Orthorhombic ZrNbCN from first principles

This crystal was derived from TaNbCN (Pmma; itself made from NbN by substitution) by replacing Ta by Zr.

Method
We optimised the atoms and lattice with plane-wave r2SCAN in our DFT code, keeping the symmetry. For comparison we relaxed it with PBEsol (our DFT code) and the machine-learned potential PET-OMat-S.

Computing times, on virtual CPUs of a shared AMD EPYC server
Method | k-points | One run
r2SCAN (our DFT code) | 7×12×7 | 55 s on 1 CPU
PBEsol (our DFT code) | 7×12×7 | 33 s on 1 CPU
r2SCAN+rVV10 (VASP) | 7×12×7 | not given
OFR2 (VASP) | 7×12×7 | not given
HSE06 (our DFT code) | 6×10×6 | 56 s on 4 CPUs
PET-OMat-S | n/a | under 1 s on 1 CPU
PBEsol+DMFT (w2dynamics) | 12×6×6 | not given
One run is the wall time to compute the 8-atom cell from scratch, at fixed geometry with those k-points, plus any analysis of its bands, orbitals and charges, which differs between methods. DMFT's k-points and times are for primitive cells, which can have fewer atoms, and one run covers its bands and all the iterations of its loop.

The formation energy's elemental references include diamond-cubic C. The resistivity is only the part that phonons cause in a perfect, ordered crystal, by the Boltzmann equation with harmonic phonons and no thermal expansion. In tests, half of 74 compounds measured 1.1 to 2 times r2SCAN's value, or 1.2 to 2.1 times PBEsol's, in part from their defects. A quarter measured more, carbides often several times as much, and a few about a third less than was computed. The mean over directions is the inverse of the mean conductivity, and is near a polycrystal's value.

Properties
Method | Formation energy (eV/atom) | Volume per atom (Å³) | Resistivity from phonons at 300 K (mean over directions), in μΩ cm | Bulk modulus (GPa)
r2SCAN | −1.208 | 11.66 | 26.6 | n/a
PBEsol | −1.171 | 11.41 | 22.8 | 285
PET-OMat-S | −1.072 | 11.80 | n/a | 243

It has no band gap in r2SCAN, and the states at the Fermi level are mainly Nb d and Zr d. It has none in HSE06 either. Dynamical mean-field theory (PBEsol+DMFT in w2dynamics; U = 3.1 eV and J = 0.48 eV on Nb d; a static U of 6 eV on N p) describes the paramagnet at 600 K. Such results depend on U and J, and some true Mott insulators stay metals. The paramagnet is a Fermi liquid. It has a mass enhancement of 1.0 and no large unscreened d moment.

Stability
At 0 K, r2SCAN finds no imaginary vibration in a supercell of 128 atoms.

Structure
The crystal is orthorhombic (Pmma). Its primitive cell in POSCAR format:
ZrNbCN
1.0
5.4261 0 0
0 3.1317 0
0 0 5.4916
C N Nb Zr
2 2 2 2
Direct
0.5 0 0
0 0 0
0.5 0.5 0.5
0 0.5 0.5
0.75 0.5 0.8395
0.25 0.5 0.1605
0.25 0 0.6591
0.75 0 0.3409